Relaxed structures: Cd3SSeTe

Films of Cd3SSeTe were cut with (010) or (100) faces. Each has the bulk's composition, and bare surfaces. Indices refer to the conventional cell of the ordered crystal (Imm2). On the tetragonal axes of the simpler crystal in which S and Se aren't told apart, (010) is of the type {100} and (100) is of the type {100}. The in-plane lattice was held at the bulk's, and all atoms relaxed.

The (010) surface of Cd3SSeTe (Imm2), 8.9 Å film, relaxed in PBE (Quantum ESPRESSO):
24
Lattice="4.4275 0 0 0 18.639 0 0 0 19.6479" pbc="T T F"
Te 0 4.382 6.216
S 0 10.673 6.333
Se 0 17.453 6.407
Cd 2.214 9.612 6.927
Cd 2.214 16.167 6.986
Cd 2.214 3.097 7.297
Cd 0 12.167 8.375
Cd 0 6.087 8.458
Se 2.214 7.638 8.675
Te 2.214 13.923 8.664
Cd 0 18.607 8.798
S 2.214 1.348 9.092
S 0 10.667 10.556
Cd 2.214 9.288 10.85
Te 0 4.604 10.984
Se 0 16.957 10.973
Cd 2.214 15.407 11.19
Cd 2.214 2.848 11.273
Cd 0 12.416 12.351
Cd 0 0.293 12.721
Cd 0 6.847 12.661
Se 2.214 8.133 13.241
S 2.214 1.353 13.315
Te 2.214 13.701 13.432

The (100) surface of Cd3SSeTe (Imm2), 8.9 Å film, relaxed in PBE (Quantum ESPRESSO):
24
Lattice="18.639 0 0 0 4.4294 0 0 0 19.6462" pbc="T T F"
Se 8.15 0 6.261
Te 13.942 0 6.266
S 1.322 0 6.421
Cd 2.453 2.215 6.861
Cd 9.269 2.215 7.123
Cd 15.316 2.215 7.226
Cd 6.475 0 8.303
Te 4.711 2.215 8.537
Cd 0.129 0 8.661
Cd 12.449 0 8.661
S 11.047 2.215 8.904
Se 17.25 2.215 8.99
S 1.727 0 10.743
Se 7.931 0 10.656
Cd 3.13 2.215 10.985
Cd 9.448 2.215 10.985
Te 14.03 0 11.109
Cd 15.794 2.215 11.343
Cd 5.997 0 12.42
Cd 18.589 0 12.523
Cd 11.773 0 12.785
S 10.641 2.215 13.225
Te 4.622 2.215 13.38
Se 17.47 2.215 13.385
